Relaxed structures: WMoSe4

Sheets with different numbers of (100) layers were taken from layered WMoSe4, stacked as in the bulk. Indices refer to the conventional cell of the ordered crystal (Pmma). On the hexagonal axes of the simpler crystal in which Mo and W aren't told apart, (100) is of the type {0001}. Each sheet stands free in vacuum, and its atoms and in-plane lattice relaxed.

WMoSe4 (Pmma), relaxed in PBE+D3(BJ) (GPAW):
{"group": "Pmma", "cell": {"a": 12.739, "b": 3.277, "c": 5.677}, "sites": [["Mo", "2f", 0.25, 0.5, 0.8323], ["Se", "4i", 0.1181, 0, 0.6669], ["Se", "4j", 0.1183, 0.5, 0.1662], ["W", "2e", 0.25, 0, 0.3343]]}

A sheet of WMoSe4 (Pmma), 1 layer, relaxed in PBE+D3(BJ) (GPAW):
6
Lattice="3.2823 0 0 0 5.6868 0 0 0 16.3624" pbc="T T F"
Se 0 1.894 6.5
Se 1.641 4.741 6.502
Mo 1.641 0.953 8.181
W 0 3.786 8.181
Se 0 1.894 9.862
Se 1.641 4.741 9.861

A sheet of WMoSe4 (Pmma), 2 layers, relaxed in PBE+D3(BJ) (GPAW):
12
Lattice="3.2795 0 0 0 5.6818 0 0 0 22.7403" pbc="T T F"
Se 0 1.892 6.493
Se 1.64 4.737 6.495
Mo 1.64 0.952 8.174
W 0 3.782 8.174
Se 0 1.893 9.855
Se 1.64 4.737 9.853
Se 1.64 0.945 12.887
Se 0 3.789 12.885
W 0 1.899 14.566
Mo 1.64 4.73 14.566
Se 1.64 0.945 16.246
Se 0 3.79 16.247

A sheet of WMoSe4 (Pmma), 3 layers, relaxed in PBE+D3(BJ) (GPAW):
18
Lattice="3.2785 0 0 0 5.6799 0 0 0 29.1181" pbc="T T F"
Se 0 1.892 6.486
Se 1.639 4.736 6.487
Mo 1.639 0.952 8.167
W 0 3.781 8.167
Se 0 1.892 9.848
Se 1.639 4.736 9.846
Se 1.639 0.944 12.881
Se 0 3.788 12.879
W 0 1.898 14.559
Mo 1.639 4.727 14.559
Se 1.639 0.944 16.237
Se 0 3.788 16.239
Se 0 1.892 19.27
Se 1.639 4.736 19.272
Mo 1.639 0.952 20.951
W 0 3.781 20.951
Se 0 1.892 22.632
Se 1.639 4.736 22.631
